Relaxed structures: SrZrO3

In SrZrO3 at 3 GPa, every Zr atom was replaced by Ti, Sn or Hf. Each began in the structure of SrZrO3, and the atoms and the lattice relaxed at 3 GPa within its symmetry.

SrTiO3 (I4/mcm), at 3 GPa, relaxed in r2SCAN (VASP):
{"group": "I4/mcm", "cell": {"a": 5.497, "c": 7.804}, "sites": [["O", "4a", 0, 0, 0.25], ["O", "8h", 0.2313, 0.2687, 0.5], ["Sr", "4b", 0, 0.5, 0.25], ["Ti", "4c", 0, 0, 0]]}

SrTiO3 (I4/mcm), at 3 GPa, relaxed in PBEsol (VASP):
{"group": "I4/mcm", "cell": {"a": 5.464, "c": 7.781}, "sites": [["O", "4a", 0, 0, 0.25], ["O", "8h", 0.2248, 0.2752, 0.5], ["Sr", "4b", 0, 0.5, 0.25], ["Ti", "4c", 0, 0, 0]]}

SrTiO3 (I4/mcm), at 3 GPa, relaxed in HSE06 (VASP):
{"group": "I4/mcm", "cell": {"a": 5.481, "c": 7.764}, "sites": [["O", "4a", 0, 0, 0.25], ["O", "8h", 0.2373, 0.2627, 0.5], ["Sr", "4b", 0, 0.5, 0.25], ["Ti", "4c", 0, 0, 0]]}

SrSnO3 (I4/mcm), at 3 GPa, relaxed in r2SCAN (VASP):
{"group": "I4/mcm", "cell": {"a": 5.648, "c": 8.201}, "sites": [["O", "4a", 0, 0, 0.25], ["O", "8h", 0.1968, 0.3032, 0.5], ["Sn", "4c", 0, 0, 0], ["Sr", "4b", 0, 0.5, 0.25]]}

SrSnO3 (I4/mcm), at 3 GPa, relaxed in PBEsol (VASP):
{"group": "I4/mcm", "cell": {"a": 5.63, "c": 8.214}, "sites": [["O", "4a", 0, 0, 0.25], ["O", "8h", 0.1918, 0.3082, 0.5], ["Sn", "4c", 0, 0, 0], ["Sr", "4b", 0, 0.5, 0.25]]}

SrHfO3 (I4/mcm), at 3 GPa, relaxed in r2SCAN (VASP):
{"group": "I4/mcm", "cell": {"a": 5.695, "c": 8.234}, "sites": [["Hf", "4c", 0, 0, 0], ["O", "4a", 0, 0, 0.25], ["O", "8h", 0.1966, 0.3034, 0.5], ["Sr", "4b", 0, 0.5, 0.25]]}

SrHfO3 (I4/mcm), at 3 GPa, relaxed in PBEsol (VASP):
{"group": "I4/mcm", "cell": {"a": 5.668, "c": 8.217}, "sites": [["Hf", "4c", 0, 0, 0], ["O", "4a", 0, 0, 0.25], ["O", "8h", 0.1929, 0.3071, 0.5], ["Sr", "4b", 0, 0.5, 0.25]]}

SrHfO3 (I4/mcm), at 3 GPa, relaxed in HSE06 (VASP):
{"group": "I4/mcm", "cell": {"a": 5.692, "c": 8.221}, "sites": [["Hf", "4c", 0, 0, 0], ["O", "4a", 0, 0, 0.25], ["O", "8h", 0.1968, 0.3032, 0.5], ["Sr", "4b", 0, 0.5, 0.25]]}
